Relaxed structures: Yb2CN2O2

In Yb2CN2O2, one N atom in 8 was replaced by S or Se. All runs used one cell of 28 atoms, in which the atoms and the lattice relaxed.

S substituting for N in Yb2CN2O2 (P-3m1), 1 in 8, relaxed in r2SCAN:
{"group": "P3m1", "cell": {"a": 7.364, "c": 8.344}, "sites": [["C", "1a", 0, 0, 0.9469], ["C", "3d", 0.0002, 0.5001, 0.0061], ["N", "1a", 0, 0, 0.806], ["N", "3d", 0.0055, 0.5028, 0.8586], ["N", "3d", 0.5027, 0.0054, 0.1537], ["O", "1b", "1/3", "2/3", 0.5929], ["O", "1c", "2/3", "1/3", 0.4135], ["O", "3d", 0.1642, 0.3283, 0.3965], ["O", "3d", 0.3392, 0.1696, 0.6095], ["S", "1a", 0, 0, 0.1368], ["Yb", "1b", "1/3", "2/3", 0.3175], ["Yb", "1c", "2/3", "1/3", 0.6947], ["Yb", "3d", 0.1701, 0.3403, 0.6664], ["Yb", "3d", 0.3478, 0.1739, 0.3396]]}

S substituting for N in Yb2CN2O2 (P-3m1), 1 in 8, relaxed in PBEsol:
{"group": "P3m1", "cell": {"a": 7.328, "c": 8.296}, "sites": [["C", "1a", 0, 0, 0.9489], ["C", "3d", 0.0003, 0.5001, 0.0056], ["N", "1a", 0, 0, 0.8061], ["N", "3d", 0.0061, 0.5031, 0.8566], ["N", "3d", 0.5029, 0.0058, 0.1547], ["O", "1b", "1/3", "2/3", 0.5927], ["O", "1c", "2/3", "1/3", 0.4138], ["O", "3d", 0.1643, 0.3287, 0.3963], ["O", "3d", 0.3386, 0.1693, 0.6094], ["S", "1a", 0, 0, 0.1405], ["Yb", "1b", "1/3", "2/3", 0.3178], ["Yb", "1c", "2/3", "1/3", 0.6937], ["Yb", "3d", 0.1701, 0.3401, 0.6664], ["Yb", "3d", 0.3478, 0.1739, 0.3397]]}

Se substituting for N in Yb2CN2O2 (P-3m1), 1 in 8, relaxed in r2SCAN:
{"group": "P3m1", "cell": {"a": 7.386, "c": 8.391}, "sites": [["C", "1a", 0, 0, 0.93], ["C", "3d", 0.0005, 0.5002, 0.0079], ["N", "1a", 0, 0, 0.7902], ["N", "3d", 0.0056, 0.5028, 0.8612], ["N", "3d", 0.5025, 0.005, 0.1548], ["O", "1b", "1/3", "2/3", 0.5925], ["O", "1c", "2/3", "1/3", 0.4157], ["O", "3d", 0.1639, 0.3278, 0.3979], ["O", "3d", 0.3417, 0.1708, 0.6106], ["Se", "1a", 0, 0, 0.1343], ["Yb", "1b", "1/3", "2/3", 0.3174], ["Yb", "1c", "2/3", "1/3", 0.6978], ["Yb", "3d", 0.1707, 0.3414, 0.6653], ["Yb", "3d", 0.35, 0.175, 0.343]]}

Se substituting for N in Yb2CN2O2 (P-3m1), 1 in 8, relaxed in PBEsol:
{"group": "P3m1", "cell": {"a": 7.35, "c": 8.343}, "sites": [["C", "1a", 0, 0, 0.9312], ["C", "3d", 0.0004, 0.5002, 0.0076], ["N", "1a", 0, 0, 0.7896], ["N", "3d", 0.0063, 0.5031, 0.8594], ["N", "3d", 0.5028, 0.0056, 0.156], ["O", "1b", "1/3", "2/3", 0.592], ["O", "1c", "2/3", "1/3", 0.4163], ["O", "3d", 0.164, 0.328, 0.3975], ["O", "3d", 0.3412, 0.1706, 0.6107], ["Se", "1a", 0, 0, 0.1374], ["Yb", "1b", "1/3", "2/3", 0.3179], ["Yb", "1c", "2/3", "1/3", 0.6972], ["Yb", "3d", 0.1706, 0.3412, 0.6652], ["Yb", "3d", 0.3501, 0.175, 0.3431]]}
